Computed properties of Ag4TeSe3S2 (Cm)

This crystal was derived from Ag4TeSe5 (I4/m) by replacing 40% of the Se by S in an ordered pattern.

How was it computed?
We optimised the atoms and lattice with plane-wave r2SCAN in VASP, keeping the symmetry. For comparison we relaxed it with PBEsol (VASP) and the machine-learned potential PET-OMat-S.

Computing times, on virtual CPUs of a shared Intel Xeon server
Method | k-points | One run
r2SCAN (VASP) | 7×7×7 | 3.3 min on 6 CPUs
PBEsol (VASP) | 7×7×7 | 4.7 min on 2 CPUs
HSE06 (VASP) | 6×6×6 | 62 min on 16 CPUs
PET-OMat-S | n/a | under 1 s on 1 CPU
One run is the wall time to compute the 10-atom cell from scratch, at fixed geometry with those k-points, plus any analysis of its bands, orbitals and charges, which differs between methods. HSE06 (VASP) takes its exact exchange from every second k-point along each axis.

The formation energy's elemental references include the S8 molecule. Optical values are for the mean permittivity over polarisations, from direct transitions, broadened by 0.1 eV or more, and lack excitons, local fields and phonons. They have a k-mesh of their own (10×10×10), which can leave them a few per cent off. Free electrons have Gaussian fillings of 0.2 eV here, and an assumed damping of 0.1 eV. In tests on known metals, the reflectance of orange or red light was typically 5 points off, but up to 30 in coloured ones such as copper and gold. In tests on known crystals, the index and extinction at 193 nm were typically 0.1 off, and at times 0.6.

Where are the atoms?
{"space_group": "Cm (No. 8)", "abc_angstrom": [12.372, 5.42, 8.772], "angles": [90, 134.66, 90], "sites": [["S", "2a", 0.4906, 0, 0.9885], ["Se", "2a", 0.7009, 0, 0.6087], ["Se", "2a", 0.306, 0, 0.3875], ["S", "2a", 0.0878, 0, 0.8049], ["Se", "2a", 0.9114, 0, 0.2212], ["Ag", "2a", 0.3949, 0, 0.1781], ["Ag", "2a", 0.6038, 0, 0.8106], ["Ag", "2a", 0.2054, 0, 0.6066], ["Ag", "2a", 0.7962, 0, 0.4002], ["Te", "2a", 0.003, 0, 0.9938]]}

What does the calculation predict?
Property | r2SCAN | PBEsol | PET-OMat-S
Formation energy (eV/atom) | −0.061 | −0.041 | −0.011
Volume per atom (Å³) | 20.92 | 19.90 | 21.31
Reflectance at 589 nm (%) | 44.6 | 58.2 | n/a
Refractive index at 589 nm | 2.88 | 2.65 | n/a
Extinction coefficient at 193 nm | 1.61 | 1.65 | n/a

It has no band gap in r2SCAN, and the states at the Fermi level are mainly Se p and Ag d. It has none in HSE06 either.

What is known of its stability?
At 0 K, PET-OMat-S finds it unstable, with imaginary vibration in a supercell of 80 atoms (down to 68i cm⁻¹).